Relaxed structures from a DFT study of In on Ga's site in GaP (F-43m)

They can include metastable forms and reference structures, such as a clean host or a free molecule. Learned potentials proposed many of the starting structures, and made any amorphous part.

A periodic cell (Ga26InP27), relaxed in r2SCAN:
54
Lattice="-8.178 0 8.178 0 8.178 8.178 -8.178 8.178 0" pbc="T T T"
Ga -0.008 2.746 2.748
Ga -2.734 5.447 2.722
Ga -5.44 8.166 2.745
P -4.097 4.082 4.087
P -6.823 6.809 4.091
P -9.55 9.536 4.087
Ga -0.012 5.44 5.439
Ga -2.757 8.168 5.429
Ga -2.736 2.721 5.451
Ga -5.461 5.446 5.453
Ga -8.187 8.177 5.451
Ga -5.464 10.902 5.451
P -6.824 4.082 6.816
P -9.548 6.812 6.815
P -4.098 6.809 6.815
P -12.277 9.535 6.813
P -6.824 9.538 6.815
P -9.55 12.264 6.812
In -8.191 0.04 8.179
Ga -5.437 2.745 8.178
Ga -2.748 5.436 8.174
Ga -8.187 5.451 8.177
Ga -10.912 8.177 8.176
Ga -5.461 8.177 8.176
Ga -8.188 10.904 8.175
Ga -2.76 10.926 8.175
Ga -5.45 13.615 8.179
P -9.548 4.082 9.539
P -12.273 6.809 9.538
P -6.825 6.813 9.54
P -9.548 9.537 9.539
P -4.096 9.536 9.54
P -12.272 12.268 9.545
P -6.823 12.262 9.54
P -14.909 9.621 9.632
P -9.616 14.919 9.609
Ga -5.464 5.453 10.902
Ga -8.189 8.177 10.902
Ga -2.751 8.175 10.918
Ga -10.911 10.901 10.901
Ga -5.462 10.9 10.902
Ga -8.182 13.614 10.916
P -9.551 6.809 12.264
P -12.276 9.543 12.266
P -6.824 9.536 12.266
P -15 12.271 12.272
P -9.553 12.268 12.262
P -12.276 14.988 12.267
Ga -5.448 8.174 13.612
Ga -8.186 10.924 13.605
Ga -10.911 13.631 13.629
P -9.644 9.627 14.897
P -14.938 14.923 14.928
P -12.28 12.27 14.987

A periodic cell (Ga26InP27, charge +2), relaxed in r2SCAN:
54
Lattice="-8.178 0 8.178 0 8.178 8.178 -8.178 8.178 0" pbc="T T T"
Ga -5.326 5.427 0.116
Ga -5.459 8.02 2.608
Ga -5.41 2.73 2.749
Ga -0.211 3.053 3.048
P -4.019 4.079 4.093
P -6.822 6.768 4.051
P -9.468 9.493 4.082
Ga -2.935 8.179 5.319
Ga -5.458 5.407 5.415
Ga -10.886 5.461 5.446
Ga -13.505 8.289 5.447
Ga -10.764 10.981 5.438
Ga -8.105 8.147 5.468
Ga -5.477 10.905 5.471
Ga -0.022 5.692 5.689
P -6.829 4.041 6.772
P -9.492 6.791 6.796
P -4.156 6.792 6.795
P -6.81 9.547 6.833
P -12.064 9.575 6.764
P -9.507 12.332 6.915
Ga -5.454 2.601 8.013
Ga -2.929 5.336 8.19
Ga -8.114 5.457 8.152
Ga -10.796 8.171 8.177
Ga -5.457 8.18 8.184
In -0.703 8.205 8.159
Ga -8.138 10.919 8.219
Ga -2.798 10.96 8.173
P -14.78 8.816 8.831
P -9.489 4.078 9.499
P -6.821 6.83 9.548
P -4.08 9.54 9.541
P -12.455 12.142 9.543
P -12.076 6.761 9.574
P -9.511 9.564 9.564
P -6.769 12.275 9.573
P -9.789 14.764 9.689
Ga -5.488 5.481 10.916
Ga -8.151 8.214 10.92
Ga -10.962 10.886 10.865
Ga -8.184 13.572 10.92
Ga -10.791 5.432 10.973
Ga -2.79 8.182 10.952
P -12.446 9.546 12.126
P -9.598 12.242 12.23
P -9.519 6.894 12.326
P -6.779 9.553 12.285
P -12.288 14.99 12.299
P -14.995 12.443 12.454
Ga -8.193 10.928 13.553
P -9.82 9.706 14.727
P -12.29 12.309 14.976
P -14.657 15.322 15.347

A periodic cell (Ga63InP64), relaxed in r2SCAN:
128
Lattice="-10.904 0 10.904 0 10.904 10.904 -10.904 10.904 0" pbc="T T T"
Ga -2.75 -0.001 2.75
Ga -5.453 2.728 2.726
Ga -8.178 5.453 2.726
Ga -2.727 5.454 2.727
Ga -10.906 8.157 2.749
Ga -5.452 8.18 2.727
Ga -8.153 10.905 2.751
P -4.089 4.089 4.09
P -6.814 6.815 4.089
P -9.541 9.542 4.09
P -12.268 12.268 4.089
Ga -5.452 0 5.452
Ga -8.178 2.729 5.451
Ga -2.726 2.728 5.454
Ga -10.906 5.452 5.454
Ga -5.452 5.453 5.452
Ga -13.629 8.179 5.455
Ga -8.177 8.179 5.452
Ga -2.727 8.179 5.452
Ga -10.905 10.906 5.453
Ga -8.178 13.63 5.457
P -6.814 4.089 6.815
P -9.539 6.814 6.813
P -4.088 6.815 6.816
P -12.266 9.542 6.818
P -6.812 9.542 6.813
P -14.995 12.269 6.814
P -9.543 12.265 6.818
P -12.267 14.996 6.814
Ga -5.451 2.728 8.179
Ga -10.906 2.754 8.152
Ga -13.629 5.459 8.178
Ga -8.177 5.454 8.177
Ga -2.726 5.453 8.179
Ga -16.354 8.18 8.179
Ga -10.902 8.178 8.176
Ga -5.452 8.179 8.177
Ga -13.631 10.907 8.177
Ga -8.177 10.903 8.177
Ga -10.906 13.632 8.178
Ga -5.457 13.629 8.178
Ga -8.179 16.355 8.18
P -9.54 4.09 9.541
P -12.266 6.819 9.543
P -6.812 6.814 9.54
P -14.99 9.542 9.542
P -9.54 9.541 9.541
P -4.089 9.541 9.541
P -17.72 12.267 9.54
P -12.267 12.267 9.541
P -6.817 12.265 9.543
P -14.994 14.996 9.541
P -9.543 14.991 9.543
P -12.267 17.722 9.541
In -10.905 0.01 10.904
Ga -13.657 2.754 10.902
Ga -8.151 2.753 10.906
Ga -16.355 5.452 10.901
Ga -10.904 5.454 10.904
Ga -5.454 5.452 10.907
Ga -19.06 8.156 10.902
Ga -13.632 8.178 10.907
Ga -8.177 8.178 10.901
Ga -2.749 8.156 10.907
Ga -16.355 10.906 10.903
Ga -10.904 10.904 10.904
Ga -5.452 10.905 10.905
Ga -13.63 13.632 10.902
Ga -8.178 13.632 10.906
Ga -10.905 16.357 10.903
P -12.267 4.09 12.268
P -14.996 6.814 12.269
P -9.543 6.819 12.265
P -17.719 9.542 12.266
P -12.267 9.541 12.268
P -6.818 9.542 12.266
P -20.363 12.35 12.349
P -14.989 12.266 12.266
P -9.541 12.267 12.267
P -4.089 12.268 12.267
P -17.707 15.005 12.274
P -12.265 14.991 12.266
P -6.814 14.996 12.267
P -15.006 17.706 12.27
P -9.542 17.72 12.267
P -12.343 20.37 12.344
Ga -8.179 5.459 13.63
Ga -10.907 8.178 13.632
Ga -5.455 8.18 13.629
Ga -13.631 10.903 13.631
Ga -8.177 10.907 13.631
Ga -16.351 13.629 13.63
Ga -10.902 13.632 13.63
Ga -13.629 16.355 13.629
Ga -10.902 2.753 13.656
P -12.269 6.814 14.996
P -14.995 9.542 14.996
P -9.542 9.543 14.99
P -17.708 12.272 15.005
P -12.264 12.265 14.991
P -6.814 12.27 14.995
P -20.438 15.005 15.005
P -14.992 14.994 14.992
P -9.541 14.996 14.994
P -17.719 17.721 14.993
P -12.269 17.706 15.006
P -15.005 20.442 15.005
Ga -10.901 5.452 16.355
Ga -8.18 8.18 16.354
Ga -16.356 10.91 16.356
Ga -10.903 10.904 16.356
Ga -13.63 13.63 16.351
Ga -16.356 16.358 16.356
P -12.267 9.542 17.72
P -15.005 12.273 17.707
P -9.541 12.268 17.719
P -17.72 14.994 17.72
P -12.274 15.005 17.707
P -20.442 17.707 17.706
P -14.993 17.721 17.72
P -17.706 20.443 17.707
Ga -10.901 8.157 19.059
Ga -13.655 10.907 19.057
Ga -8.155 10.903 19.058
P -12.35 12.351 20.363
P -15.005 15.005 20.438
P -17.706 17.707 20.443
P -20.369 20.37 20.37

A periodic cell (Ga26InP27), relaxed in HSE06:
54
Lattice="-8.178 0 8.178 0 8.178 8.178 -8.178 8.178 0" pbc="T T T"
Ga -0.007 2.743 2.744
Ga -2.734 5.448 2.724
Ga -5.446 8.174 2.74
P -4.098 4.083 4.088
P -6.822 6.811 4.087
P -9.548 9.537 4.086
Ga -0.011 5.439 5.44
Ga -2.751 8.174 5.435
Ga -2.734 2.722 5.451
Ga -5.462 5.448 5.452
Ga -8.186 8.175 5.45
Ga -5.461 10.903 5.45
P -6.823 4.082 6.815
P -9.55 6.811 6.814
P -4.097 6.812 6.814
P -12.278 9.539 6.816
P -6.823 9.538 6.813
P -9.551 12.264 6.815
In -8.19 0.021 8.174
Ga -5.444 2.742 8.182
Ga -8.187 5.449 8.176
Ga -2.745 5.441 8.177
Ga -10.914 8.176 8.176
Ga -5.461 8.177 8.177
Ga -8.187 10.902 8.177
Ga -2.754 10.921 8.173
Ga -5.451 13.619 8.177
P -9.549 4.083 9.539
P -12.276 6.811 9.542
P -6.824 6.811 9.54
P -9.552 9.538 9.54
P -4.095 9.537 9.539
P -12.272 12.268 9.54
P -6.823 12.265 9.54
P -14.931 9.608 9.614
P -9.607 14.931 9.601
Ga -5.46 5.452 10.902
Ga -8.187 8.177 10.902
Ga -2.749 8.174 10.917
Ga -10.913 10.903 10.903
Ga -5.462 10.899 10.901
Ga -8.185 13.618 10.913
P -9.55 6.812 12.266
P -12.276 9.539 12.266
P -6.825 9.538 12.268
P -15.001 12.269 12.269
P -9.55 12.269 12.263
P -12.276 14.992 12.267
Ga -5.448 8.175 13.616
Ga -8.191 10.92 13.61
Ga -10.914 13.63 13.628
P -9.624 9.61 14.917
P -14.943 14.93 14.932
P -12.28 12.269 14.992

A periodic cell (Ga26InP27, charge +2), relaxed in HSE06:
54
Lattice="-8.178 0 8.178 0 8.178 8.178 -8.178 8.178 0" pbc="T T T"
Ga -5.324 5.427 0.113
Ga -5.445 8.009 2.625
Ga -5.413 2.733 2.745
Ga -0.206 3.058 3.052
P -4.029 4.086 4.097
P -6.826 6.768 4.059
P -9.472 9.492 4.072
Ga -2.933 8.178 5.312
Ga -5.456 5.416 5.43
Ga -13.498 8.283 5.445
Ga -10.762 10.985 5.433
Ga -10.881 5.46 5.45
Ga -8.101 8.158 5.469
Ga -5.491 10.899 5.465
Ga -0.024 5.698 5.683
P -6.837 4.05 6.777
P -9.483 6.794 6.794
P -4.137 6.797 6.801
P -12.059 9.579 6.758
P -6.812 9.552 6.845
P -9.501 12.344 6.902
Ga -5.447 2.607 8
Ga -2.928 5.324 8.187
Ga -8.114 5.462 8.164
Ga -10.798 8.164 8.172
Ga -5.459 8.172 8.183
In -0.684 8.221 8.186
Ga -8.148 10.923 8.215
Ga -2.812 10.958 8.166
P -14.752 8.816 8.842
P -9.49 4.065 9.492
P -4.09 9.538 9.538
P -12.452 12.131 9.545
P -12.073 6.755 9.578
P -6.824 6.837 9.556
P -9.512 9.557 9.555
P -6.774 12.274 9.564
P -9.807 14.758 9.697
Ga -5.495 5.469 10.905
Ga -8.154 8.216 10.924
Ga -10.954 10.879 10.86
Ga -8.184 13.572 10.918
Ga -10.786 5.423 10.972
Ga -2.809 8.178 10.957
P -12.44 9.555 12.126
P -9.601 12.244 12.227
P -9.517 6.889 12.325
P -6.774 9.551 12.284
P -12.298 14.966 12.297
P -14.999 12.456 12.463
Ga -8.19 10.931 13.55
P -9.824 9.708 14.721
P -12.301 12.306 14.96
P -14.653 15.334 15.355

A periodic cell (Ga26InP27), relaxed in DD-RSH-CAM:
54
Lattice="-8.178 0 8.178 0 8.178 8.178 -8.178 8.178 0" pbc="T T T"
Ga -0.007 2.743 2.744
Ga -2.734 5.447 2.724
Ga -5.445 8.172 2.74
P -4.098 4.083 4.088
P -6.822 6.811 4.088
P -9.548 9.537 4.086
Ga -0.012 5.44 5.441
Ga -2.752 8.172 5.434
Ga -2.734 2.721 5.451
Ga -5.462 5.448 5.452
Ga -8.187 8.176 5.45
Ga -5.461 10.903 5.45
P -6.824 4.082 6.815
P -9.55 6.812 6.814
P -4.098 6.812 6.815
P -12.278 9.539 6.815
P -6.823 9.539 6.813
P -9.551 12.264 6.815
In -8.19 0.025 8.174
Ga -5.443 2.741 8.181
Ga -8.187 5.449 8.176
Ga -2.744 5.441 8.176
Ga -10.914 8.176 8.176
Ga -5.461 8.177 8.177
Ga -8.187 10.902 8.177
Ga -2.754 10.921 8.173
Ga -5.452 13.619 8.178
P -9.549 4.083 9.539
P -12.276 6.811 9.541
P -6.824 6.811 9.54
P -9.552 9.539 9.54
P -4.095 9.537 9.539
P -12.272 12.269 9.54
P -6.823 12.265 9.54
P -14.929 9.608 9.616
P -9.605 14.932 9.599
Ga -5.461 5.452 10.902
Ga -8.187 8.177 10.902
Ga -2.748 8.174 10.916
Ga -10.913 10.903 10.903
Ga -5.462 10.899 10.901
Ga -8.184 13.618 10.913
P -9.55 6.812 12.265
P -12.276 9.54 12.266
P -6.824 9.537 12.268
P -15.001 12.27 12.269
P -9.55 12.269 12.263
P -12.277 14.992 12.267
Ga -5.449 8.174 13.617
Ga -8.189 10.92 13.61
Ga -10.913 13.629 13.629
P -9.626 9.611 14.915
P -14.946 14.931 14.934
P -12.28 12.27 14.991

A periodic cell (Ga26InP27, charge +2), relaxed in DD-RSH-CAM:
54
Lattice="-8.178 0 8.178 0 8.178 8.178 -8.178 8.178 0" pbc="T T T"
Ga -5.326 5.431 0.115
Ga -5.453 8.01 2.622
Ga -5.411 2.732 2.746
Ga -0.179 3.044 3.037
P -4.024 4.085 4.097
P -6.826 6.769 4.062
P -9.461 9.487 4.062
Ga -2.94 8.176 5.303
Ga -5.454 5.414 5.43
Ga -10.88 5.46 5.449
Ga -10.749 10.984 5.427
Ga -8.1 8.158 5.472
Ga -13.499 8.283 5.45
Ga -5.492 10.898 5.465
P -6.838 4.051 6.779
P -9.484 6.794 6.794
P -4.136 6.797 6.801
P -12.055 9.584 6.758
P -6.812 9.553 6.847
P -9.496 12.351 6.9
Ga -5.455 2.603 8.001
Ga -2.935 5.316 8.187
Ga -8.113 5.463 8.164
Ga -10.799 8.165 8.173
Ga -5.457 8.172 8.184
In -0.703 8.219 8.181
Ga -8.148 10.925 8.214
Ga -2.815 10.96 8.163
P -14.774 8.823 8.851
P -9.48 4.056 9.487
P -4.087 9.538 9.537
P -12.463 12.125 9.549
P -12.07 6.755 9.583
P -6.825 6.84 9.557
P -9.511 9.558 9.555
P -6.772 12.273 9.564
P -9.813 14.749 9.7
Ga -5.498 5.468 10.905
Ga -8.155 8.215 10.926
Ga -10.954 10.879 10.859
Ga -8.181 13.571 10.919
Ga -10.774 5.417 10.971
Ga -2.81 8.176 10.958
P -12.448 9.559 12.118
P -9.601 12.243 12.226
P -9.513 6.887 12.331
P -6.772 9.549 12.285
P -12.302 14.964 12.299
P -14.999 12.463 12.47
Ga -8.188 10.931 13.549
Ga -8.189 5.712 13.873
P -9.834 9.714 14.708
P -12.305 12.311 14.957
P -14.661 15.346 15.369
